Relaxed structures: HfTi2NbN4

One point defect at a time was put into HfTi2NbN4: Ti vacancy (site 2 of 2); Nb vacancy. The perfect cell has 32 atoms. Its lattice was held, and the atoms relaxed.

A neutral Ti vacancy (site 2 of 2) in HfTi2NbN4 (Pmm2), 32-atom cell, relaxed in PBE (VASP):
{"group": "Fmm2", "cell": {"a": 8.78, "b": 12.323, "c": 12.391}, "sites": [["Hf", "16e", 0.2471, 0.1233, 0.1216], ["N", "8b", 0.25, 0.25, 0.2525], ["N", "8b", 0.25, 0.25, 0.4958], ["N", "8c", 0, 0.1232, 0.8822], ["N", "8c", 0, 0.1244, 0.6238], ["N", "8c", 0, 0.1252, 0.3792], ["N", "8c", 0, 0.1285, 0.1232], ["N", "8d", 0.2367, 0, 0.4972], ["N", "8d", 0.2492, 0, 0.7535], ["Nb", "4a", 0, 0, 0.246], ["Nb", "4a", 0, 0, 0.7624], ["Nb", "8c", 0, 0.2469, 0.2574], ["Ti", "4a", 0, 0, 0.4833], ["Ti", "8c", 0, 0.2417, 0.9976], ["Ti", "16e", 0.2356, 0.1245, 0.8758]]}

A neutral Nb vacancy in HfTi2NbN4 (Pmm2), 32-atom cell, relaxed in PBE (VASP):
{"group": "Fmm2", "cell": {"a": 8.78, "b": 12.323, "c": 12.391}, "sites": [["Hf", "16e", 0.2476, 0.1231, 0.1267], ["N", "8b", 0.25, 0.25, 0.2536], ["N", "8b", 0.25, 0.25, 0.4976], ["N", "8c", 0, 0.1236, 0.6226], ["N", "8c", 0, 0.1254, 0.3791], ["N", "8c", 0, 0.126, 0.8803], ["N", "8c", 0, 0.129, 0.1183], ["N", "8d", 0.2492, 0, 0.7524], ["N", "8d", 0.2495, 0, 0.4965], ["Nb", "4a", 0, 0, 0.7618], ["Nb", "8c", 0, 0.2441, 0.2553], ["Ti", "4a", 0, 0, 0.485], ["Ti", "4a", 0, 0, 0.9999], ["Ti", "8c", 0, 0.2465, 0.9933], ["Ti", "16e", 0.2472, 0.1223, 0.3731]]}
